Relaxed structures: PtCoNi6

In PtCoNi6, a fraction x of the Co atoms was replaced by Pd. Every composition used one cell of 16 atoms with 2 of these sites, and the atoms and the lattice relaxed.

PtCoNi6 (Pmm2), spin-polarized, relaxed in r2SCAN (VASP):
{"group": "Pmm2", "cell": {"a": 4.096, "b": 5.044, "c": 4.354}, "sites": [["Co", "1b", 0, 0.5, 0.8372], ["Ni", "1a", 0, 0, 0.8225], ["Ni", "1d", 0.5, 0.5, 0.1637], ["Ni", "2g", 0, 0.2594, 0.3392], ["Ni", "2h", 0.5, 0.2589, 0.6657], ["Pt", "1c", 0.5, 0, 0.1667]]}

Pt2CoPdNi12 (Fmm2), spin-polarized, relaxed in PBEsol (VASP):
{"group": "Fmm2", "cell": {"a": 8.248, "b": 10.081, "c": 8.723}, "sites": [["Co", "4a", 0, 0, 0.8322], ["Ni", "8c", 0, 0.1221, 0.0773], ["Ni", "8c", 0, 0.1241, 0.5852], ["Ni", "8c", 0, 0.2456, 0.8381], ["Ni", "8d", 0.2431, 0, 0.664], ["Ni", "16e", 0.2445, 0.1224, 0.9177], ["Pd", "4a", 0, 0, 0.3318], ["Pt", "8b", 0.25, 0.25, 0.1679]]}

PtPdNi6 (Pmm2), spin-polarized, relaxed in r2SCAN (VASP):
{"group": "Pmm2", "cell": {"a": 4.183, "b": 5.102, "c": 4.44}, "sites": [["Ni", "1a", 0, 0, 0.8154], ["Ni", "1d", 0.5, 0.5, 0.1837], ["Ni", "2g", 0, 0.2481, 0.3365], ["Ni", "2h", 0.5, 0.2498, 0.663], ["Pd", "1b", 0, 0.5, 0.843], ["Pt", "1c", 0.5, 0, 0.1588]]}
